Relaxed structures: Ta3Nb2C5

The amount of Hf in Ta3Nb2C5 was varied, by putting it in place of one Nb atom in cells of 30 and 20 atoms. In each cell the atoms and the lattice relaxed.

Hf substituting for Nb in Ta3Nb2C5 (R-3m), 16.7% Hf, relaxed in PBEsol (VASP):
30
Lattice="0 -0.0088 5.4502 -4.7238 0.0044 -2.7251 0 -12.8817 1.8375" pbc="T T T"
C -4.722 -5.15 -0.9
Hf -3.149 -11.591 0.018
C -3.149 -7.705 0.013
Ta -3.149 -3.864 0.01
C -3.149 -0.02 0.012
C -1.568 -10.272 0.93
Ta -1.571 -6.441 0.921
C -4.722 -2.596 0.913
C -1.576 -2.596 0.913
Ta -3.149 -9.004 1.827
Ta -0.001 -9.001 1.833
C -3.149 -5.154 1.826
Nb -3.149 -1.301 1.823
Nb -0.001 -1.305 1.816
Nb -1.569 -11.601 2.743
C -4.722 -7.727 2.738
C -1.576 -7.727 2.738
Ta -1.571 -3.867 2.729
C -1.566 -0.023 2.719
C -3.149 -10.275 3.64
Ta -3.149 -6.444 3.64
Ta -0.003 -6.445 3.646
C -3.149 -2.619 3.637
C -0.007 -10.277 3.655
C -1.576 -5.159 4.55
Nb -1.573 -1.309 4.542
Ta -1.574 -9.006 4.558
C -0.009 -0.028 5.444
Nb -0.006 -11.605 5.468
Ta -0.003 -3.872 5.454

Hf substituting for Nb in Ta3Nb2C5 (R-3m), 25% Hf, relaxed in PBEsol (VASP):
20
Lattice="1.5762 0 -2.7301 1.5762 0 2.7301 1.5762 -25.7621 0.91" pbc="T T T"
Ta 1.576 -8.952 -0.91
C 1.576 -5.116 -0.91
Nb 1.576 -1.275 -0.91
C 3.152 -23.18 0
Ta 3.152 -19.353 0
C 3.152 -15.525 0
Hf 3.152 -11.598 0
C 3.152 -7.675 0
Ta 3.152 -3.833 0
C 1.576 -25.755 0.91
Ta 1.576 -21.907 0.91
C 1.576 -18.07 0.91
Nb 1.576 -14.233 0.91
C 1.576 -10.227 0.91
Ta 1.576 -6.41 0.91
C 1.576 -2.569 0.91
Nb 3.152 -24.478 1.82
C 3.152 -20.63 1.82
Ta 3.152 -16.772 1.82
C 3.152 -12.946 1.82
